Computed properties of MgLu3Rh3Cu2 (Amm2)

This crystal was built from MgY3Rh3Zn2 (Amm2) by replacing Y by Lu, then replacing Zn by Cu.

r2SCAN: meta-GGA DFT (VASP), gave the structure
PBEsol: plane-wave DFT (VASP), relaxed for itself
PET-OMAD-S: machine-learned potential, relaxed for itself

Computing times, on virtual CPUs of a shared Intel Xeon server
Method | k-points | One run
r2SCAN (VASP) | 8×5×5 | not given
r2SCAN (GPAW) | 8×5×5 | 6.7 min on 8 CPUs
PBEsol (VASP) | 8×5×5 | not given
PET-OMAD-S | n/a | under 1 s on 1 CPU
One run is the wall time to compute the 9-atom cell from scratch, at fixed geometry with those k-points, plus any analysis of its bands, orbitals and charges, which differs between methods.

The density of states is a broadened average over interpolated bands, and can be 20% or more from the value at the Fermi level itself.

The crystal is orthorhombic, Amm2 (No. 38), with a = 3.923 Å, b = 11.828 Å, c = 6.942 Å. Its sites are Mg 2b (1/2, 0, 0.637); Cu 4e (1/2, 0.1205, 0.277); Lu 2a (0, 0, 0.004), 4d (0, 0.2894, 0.103); Rh 2a (0, 0, 0.397), 4e (1/2, 0.3326, 0.398).

At 0 K, PET-OMAD-S finds no imaginary vibration in a supercell of 72 atoms.

Property | r2SCAN | PBEsol | PET-OMAD-S
Formation energy (eV/atom) | −0.604 | −0.531 | −0.534
Volume per atom (Å³) | 17.90 | 17.53 | 17.50
Bulk modulus (GPa) | n/a | n/a | 110
Density of states within 0.4 eV of E_F (states/eV per atom) | 0.42 | 0.44 | n/a

It has no band gap in r2SCAN.